Relaxed structures: CoPtCuAl5

In CoPtCuAl5, every Co atom was replaced by Ni or Ag. Each began in the structure of CoPtCuAl5, and the atoms and the lattice relaxed within its symmetry.

CoPtCuAl5 (P4mm), spin-polarized, relaxed in PBEsol (VASP):
{"group": "P4mm", "cell": {"a": 2.831, "c": 13.703}, "sites": [["Al", "1a", 0, 0, 0.7536], ["Al", "1b", 0.5, 0.5, 0.1426], ["Al", "1b", 0.5, 0.5, 0.348], ["Al", "1b", 0.5, 0.5, 0.6043], ["Al", "1b", 0.5, 0.5, 0.9063], ["Co", "1a", 0, 0, 0.2443], ["Cu", "1a", 0, 0, 0.025], ["Pt", "1a", 0, 0, 0.4757]]}

NiPtCuAl5 (P4mm), relaxed in PBEsol (VASP):
{"group": "P4mm", "cell": {"a": 2.847, "c": 13.701}, "sites": [["Al", "1a", 0, 0, 0.7529], ["Al", "1b", 0.5, 0.5, 0.1417], ["Al", "1b", 0.5, 0.5, 0.3505], ["Al", "1b", 0.5, 0.5, 0.6035], ["Al", "1b", 0.5, 0.5, 0.9057], ["Cu", "1a", 0, 0, 0.0247], ["Ni", "1a", 0, 0, 0.2448], ["Pt", "1a", 0, 0, 0.4763]]}

AgPtCuAl5 (P4mm), relaxed in PBEsol (VASP):
{"group": "P4mm", "cell": {"a": 2.831, "c": 14.948}, "sites": [["Ag", "1a", 0, 0, 0.2478], ["Al", "1a", 0, 0, 0.7515], ["Al", "1b", 0.5, 0.5, 0.1137], ["Al", "1b", 0.5, 0.5, 0.3798], ["Al", "1b", 0.5, 0.5, 0.6138], ["Al", "1b", 0.5, 0.5, 0.893], ["Cu", "1a", 0, 0, 0.005], ["Pt", "1a", 0, 0, 0.4954]]}

AgPtCuAl5 (P4mm), held on the lattice of CoPtCuAl5, relaxed in r2SCAN (VASP):
{"group": "P4mm", "cell": {"a": 2.858, "c": 13.492}, "sites": [["Ag", "1a", 0, 0, 0.2433], ["Al", "1a", 0, 0, 0.7557], ["Al", "1b", 0.5, 0.5, 0.1118], ["Al", "1b", 0.5, 0.5, 0.3761], ["Al", "1b", 0.5, 0.5, 0.6196], ["Al", "1b", 0.5, 0.5, 0.8934], ["Cu", "1a", 0, 0, 0.0061], ["Pt", "1a", 0, 0, 0.494]]}

AgPtCuAl5 (P4mm), held on the lattice of CoPtCuAl5, relaxed in PBEsol (VASP):
{"group": "P4mm", "cell": {"a": 2.831, "c": 13.703}, "sites": [["Ag", "1a", 0, 0, 0.2445], ["Al", "1a", 0, 0, 0.7544], ["Al", "1b", 0.5, 0.5, 0.1138], ["Al", "1b", 0.5, 0.5, 0.3752], ["Al", "1b", 0.5, 0.5, 0.6174], ["Al", "1b", 0.5, 0.5, 0.8944], ["Cu", "1a", 0, 0, 0.0069], ["Pt", "1a", 0, 0, 0.4934]]}
